Relaxed structures: Sn3S4Se2

One point defect at a time was put into a sheet of Sn3S4Se2: Sn vacancy; Se vacancy; S-on-Se antisite. The perfect cell has 36 atoms. Its lattice was held, and the atoms relaxed.

A sheet of Sn3S4Se2, relaxed in r2SCAN:
36
Lattice="12.9048 0 0 -6.4524 11.1759 0 0 0 16.1176" pbc="T T F"
S 1.068 1.863 6.532
S 7.52 1.863 6.532
S -2.147 3.732 6.532
S 4.305 3.732 6.532
S 1.079 5.582 6.532
S 7.532 5.582 6.532
S -2.158 7.451 6.532
S 4.294 7.451 6.532
S -5.373 9.32 6.532
S 1.079 9.32 6.532
S -2.147 11.17 6.532
S 4.305 11.17 6.532
Sn 2.161 0.018 7.98
Sn 8.614 0.018 7.98
Sn 5.356 1.863 7.98
Sn 11.809 1.863 7.98
Sn 2.161 3.707 7.98
Sn 8.614 3.707 7.98
Sn -1.065 5.606 7.98
Sn 5.387 5.606 7.98
Sn 2.13 7.451 7.98
Sn 8.582 7.451 7.98
Sn -1.065 9.295 7.98
Sn 5.387 9.295 7.98
S 3.226 1.863 9.423
S 9.679 1.863 9.423
S 0 7.451 9.423
S 6.452 7.451 9.423
Se 0 0 9.584
Se 6.452 0 9.584
Se 0 3.725 9.584
Se 6.452 3.725 9.584
Se -3.226 5.588 9.584
Se 3.226 5.588 9.584
Se -3.226 9.313 9.584
Se 3.226 9.313 9.584

A sheet of Sn3S4Se2, relaxed in PBEsol:
36
Lattice="12.8079 0 0 -6.404 11.092 0 0 0 16.1176" pbc="T T F"
S 1.059 1.849 6.52
S 7.463 1.849 6.52
S -2.131 3.705 6.52
S 4.273 3.705 6.52
S 1.071 5.539 6.52
S 7.475 5.539 6.52
S -2.143 7.395 6.52
S 4.261 7.395 6.52
S -5.332 9.25 6.52
S 1.071 9.25 6.52
S -2.131 11.085 6.52
S 4.273 11.085 6.52
Sn 2.145 0.018 7.98
Sn 8.549 0.018 7.98
Sn 5.316 1.849 7.98
Sn 11.72 1.849 7.98
Sn 2.145 3.68 7.98
Sn 8.549 3.68 7.98
Sn -1.057 5.563 7.98
Sn 5.347 5.563 7.98
Sn 2.114 7.395 7.98
Sn 8.518 7.395 7.98
Sn -1.057 9.226 7.98
Sn 5.347 9.226 7.98
S 3.202 1.849 9.437
S 9.606 1.849 9.437
S 0 7.395 9.437
S 6.404 7.395 9.437
Se 0 0 9.596
Se 6.404 0 9.596
Se 0 3.697 9.596
Se 6.404 3.697 9.596
Se -3.202 5.546 9.596
Se 3.202 5.546 9.596
Se -3.202 9.243 9.596
Se 3.202 9.243 9.596

A neutral Sn vacancy in a sheet of Sn3S4Se2, 36-atom cell, relaxed in r2SCAN:
35
Lattice="12.9048 0 0 -6.4524 11.1759 0 0 0 16.1176" pbc="T T F"
S 0.91 5.875 5.979
S 10.662 3.594 6.401
S 4.461 7.464 6.401
S -2.233 7.6 6.435
S 0.987 9.459 6.435
S 7.623 5.638 6.492
S 4.211 11.118 6.492
S 7.314 1.919 6.703
S -5.319 9.527 6.703
S 4.211 0.157 6.82
S 1.049 2.266 7.126
S 3.966 3.95 7.126
Sn -0.972 5.591 7.547
Sn 2.096 7.363 7.547
Sn 11.601 1.744 7.943
Sn 5.594 5.727 7.943
Sn 8.607 3.697 7.972
Sn -4.232 7.507 7.989
Sn -1.065 9.295 8.017
Sn 5.4 9.295 7.972
Sn 2.068 11.144 7.989
Sn 2.196 0.115 8.443
Sn 5.255 1.881 8.443
Se 0.397 3.511 8.937
Se 3.214 5.137 8.937
S 0.096 7.284 9.191
Se -2.982 5.495 9.414
Se 3.184 9.055 9.414
S 9.612 1.801 9.452
S 6.539 7.477 9.452
Se 6.544 3.877 9.697
Se -3.155 9.176 9.731
Se 0.083 11.046 9.731
Se 6.275 11.173 9.697
S 3.334 1.676 9.969

A neutral Sn vacancy in a sheet of Sn3S4Se2, 36-atom cell, relaxed in PBEsol:
35
Lattice="12.8079 0 0 -6.404 11.092 0 0 0 16.1176" pbc="T T F"
S 0.904 5.829 5.974
S 10.585 3.561 6.394
S 4.432 7.403 6.394
S -2.212 7.539 6.426
S 0.981 9.382 6.426
S 7.573 5.599 6.482
S 4.172 11.03 6.482
S 7.248 1.905 6.691
S -5.274 9.465 6.691
S 4.184 0.148 6.799
S 1.064 2.264 7.116
S 3.912 3.908 7.116
Sn -0.964 5.545 7.557
Sn 2.084 7.305 7.557
Sn 11.513 1.737 7.946
Sn 5.548 5.687 7.946
Sn 8.539 3.671 7.975
Sn -4.197 7.45 7.993
Sn -1.057 9.225 8.016
Sn 5.359 9.23 7.975
Sn 2.05 11.057 7.993
Sn 2.175 0.115 8.425
Sn 5.217 1.871 8.425
Se 0.436 3.484 8.938
Se 3.169 5.062 8.938
S 0.097 7.226 9.211
Se -2.946 5.452 9.43
Se 3.156 8.974 9.43
S 9.528 1.788 9.47
S 6.496 7.431 9.47
Se 12.622 0.013 9.702
Se 6.486 3.865 9.702
Se -3.13 9.113 9.742
Se 0.076 10.964 9.742
S 3.301 1.678 9.964

A neutral Se vacancy in a sheet of Sn3S4Se2, 36-atom cell, spin-polarized, relaxed in r2SCAN:
35
Lattice="12.9048 0 0 -6.4524 11.1759 0 0 0 16.1176" pbc="T T F"
S 10.788 0.003 6.499
S 1.061 1.832 6.499
S -2.205 3.837 6.465
S 4.232 7.348 6.465
S 7.508 9.341 6.499
S -2.027 11.167 6.465
S 7.549 1.87 6.556
S 4.297 3.703 6.556
S 1.053 5.562 6.573
S 7.511 5.603 6.556
S -2.162 7.483 6.573
S 1.109 9.307 6.573
Sn 2.339 0.017 7.789
Sn 11.721 2.017 7.789
Sn 5.298 9.142 7.789
Sn 8.632 0.022 8.01
Sn 5.393 1.871 8.014
Sn 2.155 3.689 8.01
Sn 8.588 3.735 8.014
Sn -1.077 5.635 8.029
Sn 5.376 5.57 8.014
Sn 2.111 7.426 8.029
Sn 8.57 7.465 8.01
Sn -1.034 9.291 8.029
S 3.197 1.815 9.423
S 9.734 1.861 9.423
S 6.426 7.5 9.423
S 0 7.451 9.5
Se -0.019 3.631 9.594
Se 6.452 3.725 9.647
Se -3.239 5.612 9.63
Se 3.211 5.565 9.63
Se 3.317 9.344 9.594
Se -3.298 9.377 9.594
Se 0.027 11.175 9.63

A neutral Se vacancy in a sheet of Sn3S4Se2, 36-atom cell, spin-polarized, relaxed in PBEsol:
35
Lattice="12.8079 0 0 -6.404 11.092 0 0 0 16.1176" pbc="T T F"
S -2.197 3.824 6.447
S 4.19 7.277 6.447
S -1.993 11.083 6.447
S 10.72 0.002 6.499
S 1.045 1.807 6.499
S 7.495 1.859 6.545
S 4.267 3.672 6.545
S 7.45 5.561 6.545
S 7.447 9.283 6.499
S 1.042 5.519 6.56
S -2.145 7.43 6.56
S 1.103 9.234 6.56
Sn 2.338 0.015 7.784
Sn 11.626 2.017 7.784
Sn 5.248 9.06 7.784
Sn 8.567 0.021 8.008
Sn 5.357 1.856 8.016
Sn 2.138 3.662 8.008
Sn 8.522 3.711 8.016
Sn 5.333 5.524 8.016
Sn -1.071 5.595 8.03
Sn 2.094 7.367 8.03
Sn 8.506 7.409 8.008
Sn -1.023 9.222 8.03
S 3.167 1.793 9.434
S 9.672 1.847 9.434
S 6.373 7.453 9.434
S 0 7.395 9.517
Se 6.435 0 9.645
Se -0.025 3.598 9.603
Se 3.186 5.519 9.645
Se -3.217 5.573 9.645
Se -3.276 9.314 9.603
Se 3.3 9.272 9.603
Se 6.404 3.697 9.664

A neutral S-on-Se antisite in a sheet of Sn3S4Se2, 36-atom cell, relaxed in r2SCAN:
36
Lattice="12.9048 0 0 -6.4524 11.1759 0 0 0 16.1176" pbc="T T F"
S 1.073 1.872 6.515
S 7.517 1.864 6.547
S -2.148 3.735 6.539
S 4.308 3.734 6.547
S 1.079 5.586 6.548
S 7.532 5.578 6.547
S -2.154 7.449 6.548
S 4.292 7.448 6.539
S -5.368 9.311 6.515
S 1.075 9.317 6.548
S -2.144 11.169 6.539
S 4.295 11.17 6.515
Sn 2.139 0.017 7.963
Sn 8.612 0.018 7.985
Sn 11.82 1.843 7.963
Sn 5.348 1.86 7.994
Sn 2.162 3.708 7.985
Sn 8.62 3.702 7.994
Sn -1.063 5.598 7.997
Sn 5.389 5.614 7.994
Sn 8.583 7.45 7.985
Sn 2.136 7.456 7.997
Sn -1.073 9.297 7.997
Sn 5.398 9.315 7.963
S 0 0 9.401
S 9.701 1.848 9.423
S 3.202 1.85 9.423
S 0 7.451 9.439
S 6.454 7.478 9.423
Se 6.453 0 9.597
Se 0.001 3.695 9.585
Se 6.452 3.725 9.596
Se -3.226 5.588 9.597
Se 3.226 5.587 9.597
Se -3.253 9.328 9.585
Se 3.252 9.33 9.585

A neutral S-on-Se antisite in a sheet of Sn3S4Se2, 36-atom cell, relaxed in PBEsol:
36
Lattice="12.8079 0 0 -6.404 11.092 0 0 0 16.1176" pbc="T T F"
S 1.065 1.858 6.503
S 7.459 1.851 6.534
S -2.131 3.707 6.527
S 4.278 3.707 6.534
S 1.071 5.545 6.535
S 7.476 5.534 6.534
S -2.138 7.392 6.535
S 4.259 7.393 6.527
S -5.327 9.241 6.503
S 1.067 9.248 6.535
S -2.128 11.084 6.527
S 4.262 11.085 6.503
Sn 2.123 0.017 7.964
Sn 8.547 0.017 7.983
Sn 5.309 1.846 7.994
Sn 11.732 1.83 7.964
Sn 2.146 3.682 7.983
Sn 8.555 3.674 7.994
Sn -1.055 5.556 7.997
Sn 5.348 5.572 7.994
Sn 2.12 7.4 7.997
Sn 8.52 7.393 7.983
Sn -1.065 9.228 7.997
Sn 5.357 9.245 7.964
S 0 0 9.415
S 3.178 1.837 9.437
S 9.628 1.834 9.437
S 6.406 7.421 9.437
S 0 7.395 9.452
Se 6.405 0 9.609
Se 0.002 3.668 9.598
Se 6.404 3.697 9.609
Se -3.203 5.547 9.609
Se 3.202 5.545 9.609
Se -3.228 9.257 9.598
Se 3.227 9.26 9.598
